Relaxed structures: Sn2GeSi2

One point defect at a time was put into Sn2GeSi2: Si vacancy (site 3 of 4); Sn-on-Ge antisite (next to 2 Si and 2 Sn); Ge vacancy (next to 1 Si and 3 Sn). The perfect cell has 30 atoms. Its lattice was held, and the atoms relaxed.

Sn2GeSi2 (P1), relaxed in r2SCAN:
30
Lattice="-1.629 -4.2032 5.7183 1.629 -8.4063 -5.7183 9.2125 2.1016 5.6746" pbc="T T T"
Si 0.924 -8.405 -2.736
Si 0.924 -4.202 -2.736
Si 4.835 -8.407 -1.613
Si 2.538 -8.406 -1.014
Si 2.538 -4.203 -1.014
Si 6.314 -8.407 0.243
Si 6.314 -4.204 0.243
Sn 2.043 -10.506 0.409
Sn 2.043 -6.303 0.409
Sn 2.043 -2.1 0.409
Sn 10.292 -4.203 1.43
Ge 6.109 -6.305 1.549
Ge 6.109 -2.102 1.549
Sn 3.708 -10.509 2.664
Sn 3.708 -6.306 2.664
Sn 3.708 -2.103 2.664
Si -0.705 -4.202 2.982
Sn 7.642 -6.305 3.715
Sn 7.642 -2.101 3.715
Si 3.206 -8.407 4.106
Si 3.206 -4.204 4.106
Si 0.909 -4.203 4.704
Ge 6.951 -8.406 5.141
Ge 6.951 -4.203 5.141
Ge 6.951 0 5.141
Si 4.685 -4.204 5.962
Sn 8.663 -4.203 7.148
Sn 8.663 0 7.148
Ge 4.48 -2.102 7.267
Sn 6.013 -2.101 9.434

Sn2GeSi2 (P1), relaxed in PBEsol:
30
Lattice="-1.6232 -4.1954 5.6937 1.6232 -8.3907 -5.6937 9.1866 2.0977 5.6523" pbc="T T T"
Si 0.926 -8.389 -2.724
Si 0.926 -4.194 -2.724
Si 4.819 -8.392 -1.607
Si 2.532 -8.39 -1.005
Si 2.532 -4.195 -1.005
Si 6.288 -8.392 0.245
Si 6.288 -4.197 0.245
Sn 2.035 -10.487 0.41
Sn 2.035 -6.291 0.41
Sn 2.035 -2.096 0.41
Sn 10.256 -4.195 1.425
Ge 6.098 -6.294 1.539
Ge 6.098 -2.098 1.539
Sn 3.702 -10.49 2.657
Sn 3.702 -6.294 2.657
Sn 3.702 -2.099 2.657
Si -0.697 -4.194 2.97
Sn 7.627 -6.293 3.702
Sn 7.627 -2.097 3.702
Si 3.196 -8.392 4.087
Si 3.196 -4.196 4.087
Si 0.909 -4.195 4.688
Ge 6.925 -8.391 5.115
Ge 6.925 -4.195 5.115
Ge 6.925 0 5.115
Si 4.664 -4.197 5.939
Sn 8.633 -4.195 7.119
Sn 8.633 0 7.119
Ge 4.475 -2.098 7.233
Sn 6.004 -2.097 9.395

A neutral Si vacancy (site 3 of 4) in Sn2GeSi2 (P1), 30-atom cell, relaxed in r2SCAN:
29
Lattice="-1.629 -4.2032 5.7183 1.629 -8.4063 -5.7183 9.2125 2.1016 5.6746" pbc="T T T"
Si 0.977 -8.473 -2.664
Si 0.92 -4.213 -2.734
Si 2.771 -8.595 -1.089
Si 2.56 -4.268 -1.014
Si 6.237 -8.277 0.102
Sn 2.128 -6.449 0.322
Si 6.264 -4.149 0.27
Sn 2.09 -2.139 0.426
Sn 2.126 -10.583 0.516
Ge 6.103 -6.26 1.529
Sn 10.323 -4.255 1.46
Ge 5.939 -1.999 1.578
Sn 3.703 -6.294 2.654
Sn 3.755 -10.87 2.893
Sn 3.509 -1.697 2.865
Si -0.69 -4.204 2.954
Sn 7.656 -6.307 3.721
Sn 7.605 -2.064 3.667
Si 3.224 -8.483 4.079
Si 3.201 -4.094 4.07
Si 0.915 -4.24 4.699
Ge 6.956 -4.175 5.133
Ge 6.91 0.043 5.113
Ge 6.942 -8.397 5.181
Si 4.668 -4.145 5.948
Sn 8.722 -4.236 7.109
Sn 8.673 0.003 7.103
Ge 4.39 -2.017 7.201
Sn 5.998 -2.068 9.354

A neutral Si vacancy (site 3 of 4) in Sn2GeSi2 (P1), 30-atom cell, relaxed in PBEsol:
29
Lattice="-1.6232 -4.1954 5.6937 1.6232 -8.3907 -5.6937 9.1866 2.0977 5.6523" pbc="T T T"
Sn 5.258 -6.711 -2.712
Si 0.923 -4.193 -2.705
Si 1.164 -8.412 -2.576
Si 3.193 -8.491 -1.114
Si 2.567 -4.227 -0.986
Si 5.915 -8.302 -0.046
Sn 2.144 -6.447 0.299
Si 6.255 -4.156 0.258
Sn 2.219 -10.441 0.471
Sn 2.031 -2.121 0.469
Sn 10.36 -4.223 1.446
Ge 6.114 -6.294 1.483
Ge 5.921 -2.037 1.584
Sn 3.723 -6.285 2.639
Sn 3.523 -1.777 2.883
Si -0.721 -4.191 2.952
Sn 7.739 -6.298 3.668
Sn 7.585 -2.041 3.679
Si 3.221 -8.455 4.04
Si 3.16 -4.136 4.047
Si 0.883 -4.211 4.708
Ge 6.91 -4.191 5.106
Ge 6.717 0.039 5.12
Ge 6.949 -8.376 5.156
Si 4.615 -4.169 5.938
Sn 8.704 -4.217 7.067
Sn 8.568 0.046 7.094
Ge 4.263 -2.035 7.164
Sn 5.919 -2.093 9.296

A neutral Sn-on-Ge antisite (next to 2 Si and 2 Sn) in Sn2GeSi2 (P1), 30-atom cell, relaxed in r2SCAN:
30
Lattice="-1.629 -4.2032 5.7183 1.629 -8.4063 -5.7183 9.2125 2.1016 5.6746" pbc="T T T"
Si 0.928 -4.208 -2.752
Si 0.979 -8.409 -2.72
Si 4.851 -8.433 -1.642
Si 2.574 -8.412 -0.999
Si 2.518 -4.214 -1.018
Si 6.34 -8.521 0.18
Si 6.324 -4.09 0.177
Sn 2.039 -10.496 0.429
Sn 2 -6.306 0.392
Sn 2.028 -2.108 0.393
Sn 10.294 -4.216 1.442
Ge 6.106 -2.072 1.548
Sn 6.128 -6.303 1.557
Sn 3.693 -2.123 2.636
Sn 3.714 -10.506 2.674
Sn 3.588 -6.288 2.685
Si -0.704 -4.192 2.998
Sn 7.66 -2.115 3.702
Sn 7.75 -6.29 3.818
Si 3.175 -8.396 4.091
Si 3.173 -4.188 4.121
Si 0.891 -4.185 4.729
Ge 6.975 -8.4 5.142
Ge 6.977 -0.023 5.12
Ge 6.946 -4.186 5.158
Si 4.674 -4.207 5.958
Sn 8.642 -4.188 7.163
Sn 8.658 -0.001 7.154
Ge 4.48 -2.137 7.264
Sn 6.011 -2.102 9.433

A neutral Sn-on-Ge antisite (next to 2 Si and 2 Sn) in Sn2GeSi2 (P1), 30-atom cell, relaxed in PBEsol:
30
Lattice="-1.6232 -4.1954 5.6937 1.6232 -8.3907 -5.6937 9.1866 2.0977 5.6523" pbc="T T T"
Si 0.982 -8.393 -2.707
Si 0.93 -4.2 -2.741
Si 4.837 -8.417 -1.64
Si 2.572 -8.396 -0.99
Si 2.513 -4.207 -1.011
Si 6.313 -8.505 0.184
Si 6.296 -4.081 0.18
Sn 2.03 -10.475 0.429
Sn 1.989 -6.294 0.388
Sn 2.017 -2.105 0.39
Sn 10.257 -4.209 1.436
Sn 6.12 -6.291 1.55
Ge 6.096 -2.068 1.543
Sn 3.686 -2.119 2.622
Sn 3.709 -10.487 2.663
Sn 3.582 -6.276 2.67
Si -0.697 -4.183 2.989
Sn 7.644 -2.111 3.69
Sn 7.736 -6.278 3.808
Si 3.165 -8.382 4.069
Si 3.164 -4.18 4.098
Si 0.892 -4.176 4.715
Ge 6.946 -8.386 5.118
Ge 6.917 -4.177 5.137
Ge 6.951 -0.022 5.1
Si 4.65 -4.201 5.936
Sn 8.611 -4.178 7.136
Sn 8.63 -0.001 7.127
Ge 4.477 -2.134 7.231
Sn 6 -2.099 9.395

A neutral Ge vacancy (next to 1 Si and 3 Sn) in Sn2GeSi2 (P1), 30-atom cell, relaxed in r2SCAN:
29
Lattice="-1.629 -4.2032 5.7183 1.629 -8.4063 -5.7183 9.2125 2.1016 5.6746" pbc="T T T"
Si 0.898 -4.162 -2.769
Si 0.966 -8.457 -2.746
Si 5.026 -8.444 -1.499
Si 2.649 -8.458 -1.01
Si 2.512 -4.162 -1.035
Sn 2.072 -6.314 0.35
Si 6.359 -4.225 0.255
Si 6.578 -8.451 0.419
Sn 1.815 -2.074 0.403
Sn 2.044 -10.52 0.45
Sn 10.255 -4.222 1.451
Ge 6.117 -2.074 1.525
Ge 6.158 -6.305 1.592
Sn 3.713 -6.312 2.648
Sn 3.66 -2.081 2.602
Sn 3.724 -10.526 2.713
Si -0.745 -4.153 2.91
Sn 7.623 -1.728 3.738
Sn 7.685 -6.279 3.77
Si 3.205 -8.39 4.135
Si 3.176 -4.188 4.08
Si 0.858 -4.191 4.654
Ge 6.987 -8.555 5.097
Ge 6.963 -4.026 5.098
Si 4.683 -4.182 5.929
Sn 8.198 0.037 6.913
Sn 8.693 -4.167 7.099
Ge 4.531 -2.166 7.369
Sn 6.064 -2.54 9.555

A neutral Ge vacancy (next to 1 Si and 3 Sn) in Sn2GeSi2 (P1), 30-atom cell, relaxed in PBEsol:
29
Lattice="-1.6232 -4.1954 5.6937 1.6232 -8.3907 -5.6937 9.1866 2.0977 5.6523" pbc="T T T"
Si 0.992 -8.447 -2.762
Si 0.849 -4.147 -2.72
Si 5.025 -8.432 -1.486
Si 2.66 -8.444 -1.016
Si 2.493 -4.154 -1.022
Si 6.337 -4.223 0.257
Sn 2.036 -10.495 0.448
Si 6.636 -8.473 0.371
Sn 2.051 -6.31 0.351
Sn 1.787 -2.067 0.41
Sn 10.213 -4.192 1.449
Ge 6.094 -2.09 1.547
Ge 6.168 -6.324 1.553
Sn 3.721 -6.31 2.626
Sn 3.636 -2.083 2.597
Sn 3.726 -10.51 2.701
Si -0.735 -4.099 2.867
Sn 7.692 -6.259 3.734
Sn 7.546 -1.713 3.802
Si 3.19 -8.375 4.117
Si 3.166 -4.19 4.072
Si 0.851 -4.183 4.623
Ge 6.964 -8.506 5.059
Ge 6.934 -4.042 5.083
Si 4.664 -4.201 5.927
Sn 8.119 0.074 6.794
Sn 8.649 -4.164 7.092
Ge 4.552 -2.176 7.357
Sn 6.08 -2.497 9.568
